Computed properties of YRuZnB2 (I-4m2)

YRuZnB2 was modelled from YRuIrB2 (I-4m2) by replacing Ir by Zn.

The DFT code relaxed the cell in r2SCAN, with the DFT code's soft PAW datasets, plane waves to 500 eV, Gaussian smearing of 0.1 eV. A copy was also relaxed with the hybrid HSE06.

Computing times, on virtual CPUs of a shared AMD EPYC server
Method | k-points | One run
r2SCAN | 11×11×11 | 60 s on 1 CPU
r2SCAN+rVV10 | 11×11×11 | 33 s on 1 CPU
HSE12s | 9×9×9 | 61 s on 4 CPUs
HSE06 | 9×9×9 | 58 s on 4 CPUs
PBEsol+DMFT (w2dynamics) | 14×14×14 | not given
One run is the wall time to compute the 5-atom cell from scratch, at fixed geometry with those k-points, plus any analysis of its bands, orbitals and charges, which differs between methods. DMFT's k-points and times are for primitive cells, which can have fewer atoms, and one run covers its bands and all the iterations of its loop.

A machine-learned potential finds that this structure, once disturbed, distorts and gains at least 12 meV per atom. The plasma energy is the unscreened one, from the bands' slopes on the Fermi surface, which was sampled on a fine grid of its own, and not on the k-mesh. It is not the plasmon's energy, which is shifted by transitions between bands. Among metals that have been measured, Drude fits to optical data mostly come within 10% of such values for simple and noble metals. They are up to about 40% lower for transition metals and their compounds, and lower still for strongly correlated ones. The mean over directions is a root mean square. The product ρλ of resistivity and mean free path follows from the Fermi surface alone, which was sampled on a fine grid of its own, and not on the k-mesh. It assumes one mean free path λ for all electrons, and gives neither ρ nor λ by itself. The smaller it is, the less resistivity a thin film's or wire's surfaces add. As a guide to real films it is rough: among metals that have been measured, fits to resistivity against thickness match it for some, and are larger for most, at times tenfold. The mean over directions is a harmonic one. HSE06 tends to make a metal's bands too wide and its moments too large, so a GGA is often nearer to measurement.

Method | Formation energy (eV/atom) | Volume per atom (Å³) | Drude plasma energy (mean over directions), in eV | Resistivity times mean free path, ρλ (mean over directions), in 10⁻¹⁶ Ω m²
r2SCAN | −0.282 | 12.74 | 4.09 | 10.8
HSE06 | −0.251 | 12.70 | n/a | n/a

It has no band gap in r2SCAN. It has none in HSE12s or HSE06 either. Dynamical mean-field theory (PBEsol+DMFT in w2dynamics; U = 4.7 eV and J = 0.62 eV on Ru d) describes the paramagnet at 600 K. Such results depend on U and J. The paramagnet is a Fermi liquid. It has a mass enhancement of 1.1 and no large unscreened d moment.

At 0 K, PBEsol in a DFT program finds no imaginary vibration at the zone centre, though the machine-learned potential SevenNet-0 finds it unstable, with imaginary vibration in a supercell of 40 atoms (down to 27i cm⁻¹).

The crystal is tetragonal (I-4m2). Its primitive cell in extended XYZ format, in Å:
5
Lattice="0 -3.6876 0 -3.6876 0 0 1.8438 -1.8438 -4.6856" pbc="T T T"
B -1.844 -1.844 -0.937
B 0 -3.688 -3.749
Y 0 0 0
Ru 0 -1.844 -2.343
Zn -1.844 -3.688 -2.343